Relaxed structures: Pb2SnSe3

Hydrostatic pressure was applied to Pb2SnSe3. The atoms and the lattice relaxed at each pressure.

Pb2SnSe3 (P-3m1), at 1 GPa, relaxed in PBE:
{"group": "P-3m1", "cell": {"a": 4.33, "c": 10.615}, "sites": [["Pb", "2d", "1/3", "2/3", 0.1695], ["Se", "1a", 0, 0, 0], ["Se", "2d", "1/3", "2/3", 0.66], ["Sn", "1b", 0, 0, 0.5]]}

Pb2SnSe3 (P-3m1), at 2 GPa, relaxed in PBE:
{"group": "P-3m1", "cell": {"a": 4.303, "c": 10.55}, "sites": [["Pb", "2d", "1/3", "2/3", 0.1696], ["Se", "1a", 0, 0, 0], ["Se", "2d", "1/3", "2/3", 0.6598], ["Sn", "1b", 0, 0, 0.5]]}

Pb2SnSe3 (P-3m1), at 3 GPa, relaxed in PBE:
{"group": "P-3m1", "cell": {"a": 4.278, "c": 10.487}, "sites": [["Pb", "2d", "1/3", "2/3", 0.1697], ["Se", "1a", 0, 0, 0], ["Se", "2d", "1/3", "2/3", 0.6597], ["Sn", "1b", 0, 0, 0.5]]}

Pb2SnSe3 (P-3m1), at 4 GPa, relaxed in PBE:
{"group": "P-3m1", "cell": {"a": 4.255, "c": 10.431}, "sites": [["Pb", "2d", "1/3", "2/3", 0.1698], ["Se", "1a", 0, 0, 0], ["Se", "2d", "1/3", "2/3", 0.6595], ["Sn", "1b", 0, 0, 0.5]]}
